Crystal record: Mg3Zn2S4Te (P1)

Mg3Zn2S4Te was built from Zn5S4Te (I-4; itself made from ZnS by substitution) by replacing 60% of the Zn by Mg in an ordered pattern.

Our DFT code relaxed the cell in r2SCAN, with our DFT code's soft PAW datasets, plane waves to 500 eV, Gaussian smearing of 0.02 eV. That geometry also served for the hybrid HSE06 (VASP). A copy was also relaxed with PBEsol (our DFT code).

Computing times, on virtual CPUs of a shared AMD EPYC server
Method | k-points | One run
r2SCAN (our DFT code) | 5×5×5 | 2 min on 1 CPU
PBEsol (our DFT code) | 5×5×5 | 80 s on 1 CPU
r2SCAN+D3(BJ)-ATM (our DFT code) | 5×5×5 | 2.5 min on 1 CPU
OFR2 (VASP) | 5×5×5 | not given
B3LYP (VASP) | 3×3×3 | not given
HSE06 (VASP) | 3×3×3 | not given
One run is the wall time to compute the 10-atom cell from scratch, at fixed geometry with those k-points, plus any analysis of its bands, orbitals and charges, which differs between methods.

Spin-orbit coupling is left out of the properties listed below, though the crystal holds Te. The formation energy's elemental references include the S8 molecule.

The crystal is triclinic (P1). Its primitive cell in extended XYZ format, in Å:
10
Lattice="-4.466 4.4765 2.8351 4.4876 -4.4763 2.8689 4.52 4.5303 -2.8347" pbc="T T T"
S 2.811 3.73 1.445
S 1.727 0.869 4.342
S -0.873 1.66 1.442
S 5.42 2.79 -1.506
Mg 1.021 2.563 2.704
Mg 2.537 -1.025 3.023
Mg 3.531 2.002 -0.161
Zn 4.528 4.528 2.865
Zn 1.974 5.492 0.133
Te 4.542 0.07 1.504

Mg has 3 S at 2.45 to 2.48 and 1 Te at 2.74 Å.

Property | r2SCAN | HSE06 | PBEsol
Band gap (eV) | 3.07 | 3.50 | 2.37
Formation energy (eV/atom) | −1.245 | n/a | −1.039
Volume per atom (Å³) | 23.14 | n/a | 22.83
Mean static permittivity | 7.7 | n/a | 8.3
Bulk modulus (GPa) | n/a | n/a | 59
Harmonic-mean electron mass (m_e) | 0.229 | n/a | 0.196

In r2SCAN the gap is direct; the valence edge is mainly S p and Te p.

At 0 K, r2SCAN finds no imaginary vibration at the zone centre. Its r2SCAN energy of mixing from Zn5S4Te and Mg5S4Te in the I-4 structure is +19 meV/atom.